Relaxed structures: MoReS3Se

In MoReS3Se, every Mo atom was replaced by Ti, Ta or W. Each began in the structure of MoReS3Se, and the atoms and the lattice relaxed within its symmetry.

MoReS3Se (P3m1), relaxed in PBE+D3(BJ) (GPAW):
{"group": "P3m1", "cell": {"a": 3.136, "c": 12.325}, "sites": [["Mo", "1b", "1/3", "2/3", 0.7474], ["Re", "1c", "2/3", "1/3", 0.2613], ["S", "1b", "1/3", "2/3", 0.3844], ["S", "1c", "2/3", "1/3", 0.6198], ["S", "1c", "2/3", "1/3", 0.8752], ["Se", "1b", "1/3", "2/3", 0.1119]]}

WReS3Se (P3m1), unstable to distortion according to a learned potential, relaxed in PBE+D3(BJ) (GPAW):
{"group": "P3m1", "cell": {"a": 3.138, "c": 12.417}, "sites": [["Re", "1c", "2/3", "1/3", 0.2621], ["S", "1b", "1/3", "2/3", 0.3841], ["S", "1c", "2/3", "1/3", 0.6192], ["S", "1c", "2/3", "1/3", 0.8743], ["Se", "1b", "1/3", "2/3", 0.1136], ["W", "1b", "1/3", "2/3", 0.7467]]}
